Relaxed structures: Al2Cu

In Al2Cu, one Al atom in 18 was replaced by Zn or Sn. All runs used one cell of 27 atoms, in which the atoms and the lattice relaxed.

Zn substituting for Al in Al2Cu (P-3m1), 1 in 18, relaxed in PBEsol (GPAW):
{"group": "R3m", "cell": {"a": 8.528, "c": 18.467}, "sites": [["Al", "3a", 0, 0, 0.1168], ["Al", "3a", 0, 0, 0.4497], ["Al", "9b", 0.2216, 0.1108, 0.6612], ["Al", "9b", 0.222, 0.111, 0.9944], ["Al", "9b", 0.222, 0.4441, 0.9945], ["Al", "18c", 0.0001, 0.3317, 0.7835], ["Cu", "9b", 0.1105, 0.2211, 0.8891], ["Cu", "9b", 0.1109, 0.5554, 0.8888], ["Cu", "9b", 0.111, 0.2219, 0.5555], ["Zn", "3a", 0, 0, 0.7816]]}

Sn substituting for Al in Al2Cu (P-3m1), 1 in 18, relaxed in PBEsol (GPAW):
{"group": "R3m", "cell": {"a": 8.678, "c": 18.416}, "sites": [["Al", "3a", 0, 0, 0.1152], ["Al", "3a", 0, 0, 0.4524], ["Al", "9b", 0.217, 0.1085, 0.3295], ["Al", "9b", 0.2195, 0.439, 0.325], ["Al", "9b", 0.2215, 0.1107, 0.9922], ["Al", "18c", 0.0063, 0.3336, 0.1165], ["Cu", "9b", 0.0821, 0.541, 0.5576], ["Cu", "9b", 0.1076, 0.2151, 0.2219], ["Cu", "9b", 0.1099, 0.555, 0.222], ["Sn", "3a", 0, 0, 0.7892]]}
